Computed properties of EuFeCoP2 (I-4m2)

This crystal was built from BaFeCoP2 (I-4m2) by replacing Ba by Eu.

We optimised the atoms and lattice with plane-wave PBEsol in our DFT code, keeping the symmetry. We then ran PBEsol+U+SOC (VASP; U = 6 eV on Eu f) on the result.

Computing times, on virtual CPUs of a shared AMD EPYC server
Method | k-points | One run
PBEsol (our DFT code) | 11×11×11 | 1.7 min on 1 CPU
PBEsol+U+SOC (VASP) | 11×11×11 | not given
r2SCAN (our DFT code) | 11×11×11 | 2.2 min on 1 CPU
rMS-RPBEl (VASP) | 11×11×11 | not given
One run is the wall time to compute the 5-atom cell from scratch, at fixed geometry with those k-points, plus any analysis of its bands, orbitals and charges, which differs between methods.

The formation energy's elemental references include orthorhombic P. PBEsol: Without U the 4f levels lie too near the Fermi level. PBEsol+U+SOC: An open 4f shell can settle in one of several states; the spins' axis needn't be the easy one; the orbital moments and any gap depend on which of an open shell's states the run finds, which needn't be the lowest. Bulk EuFeCoP2 was computed with parallel spins. At its relaxed geometry under PBEsol, the lower of two antiparallel starts ends within 15 meV per magnetic atom, so the true order is left open.

Method | Formation energy (eV/atom) | Spin moment per atom (μB) | Volume per atom (Å³) | Bulk modulus (GPa)
PBEsol | −1.048 | 1.36 | 14.58 | 103
PBEsol+U+SOC | n/a | 1.41 | n/a | n/a

It has no band gap in PBEsol. OptB88-vdW+U in the program VASP disagrees on the volume per atom, giving 16.14 Å³. The hybrid HSE12s in our DFT code has no result, as its electronic state failed the program's own checks. The hybrid HSE06 in our DFT code has no result, as its electronic state failed the program's own checks.

At 0 K, PBEsol finds no imaginary vibration at the zone centre.

data_EuFeCoP2
_symmetry_space_group_name_H-M 'I-4m2'
_symmetry_Int_Tables_number 119
_cell_length_a 3.699
_cell_length_b 3.699
_cell_length_c 10.659
_cell_angle_alpha 90
_cell_angle_beta 90
_cell_angle_gamma 90
loop_
_atom_site_label
_atom_site_fract_x
_atom_site_fract_y
_atom_site_fract_z
P1 0 0 0.3583
Fe1 0 0.5 0.25
Co1 0.5 0 0.25
Eu1 0 0 0